Relaxed structures: Hf2Mn3Fe

Biaxial strain was applied to Hf2Mn3Fe in the (10-10) plane. Positive strain is tensile. Indices refer to the conventional cell of the ordered crystal (R-3m). On the cubic axes of the simpler crystal in which Mn and Fe aren't told apart, (10-10) is of the type {211}. The atoms and the rest of the lattice relaxed, so that the only stress is the imposed one.

Hf2Mn3Fe (R-3m), +0.75% biaxial strain in the (10-10) plane, spin-polarized, relaxed in PBEsol (GPAW):
{"group": "C2/m", "cell": {"a": 8.309, "b": 4.872, "c": 4.93, "beta": 124.32}, "sites": [["Fe", "2a", 0, 0, 0], ["Hf", "4i", 0.124, 0.5, 0.8709], ["Mn", "2c", 0, 0, 0.5], ["Mn", "4f", 0.25, 0.25, 0.5]]}

Hf2Mn3Fe (R-3m), +1.5% biaxial strain in the (10-10) plane, spin-polarized, relaxed in PBEsol (GPAW):
{"group": "C2/m", "cell": {"a": 8.243, "b": 4.908, "c": 4.95, "beta": 124.02}, "sites": [["Fe", "2a", 0, 0, 0], ["Hf", "4i", 0.1242, 0.5, 0.8701], ["Mn", "2c", 0, 0, 0.5], ["Mn", "4f", 0.25, 0.25, 0.5]]}

Hf2Mn3Fe (R-3m), +2.25% biaxial strain in the (10-10) plane, spin-polarized, relaxed in PBEsol (GPAW):
{"group": "C2/m", "cell": {"a": 8.176, "b": 4.945, "c": 4.969, "beta": 123.74}, "sites": [["Fe", "2a", 0, 0, 0], ["Hf", "4i", 0.1243, 0.5, 0.8693], ["Mn", "2c", 0, 0, 0.5], ["Mn", "4f", 0.25, 0.25, 0.5]]}

Hf2Mn3Fe (R-3m), +2.25% biaxial strain in the (10-10) plane, other dimensions held, spin-polarized, relaxed in PBEsol (GPAW):
{"group": "C2/m", "cell": {"a": 8.376, "b": 4.945, "c": 4.987, "beta": 124.04}, "sites": [["Fe", "2a", 0, 0, 0], ["Hf", "4i", 0.124, 0.5, 0.8699], ["Mn", "2c", 0, 0, 0.5], ["Mn", "4f", 0.25, 0.25, 0.5]]}
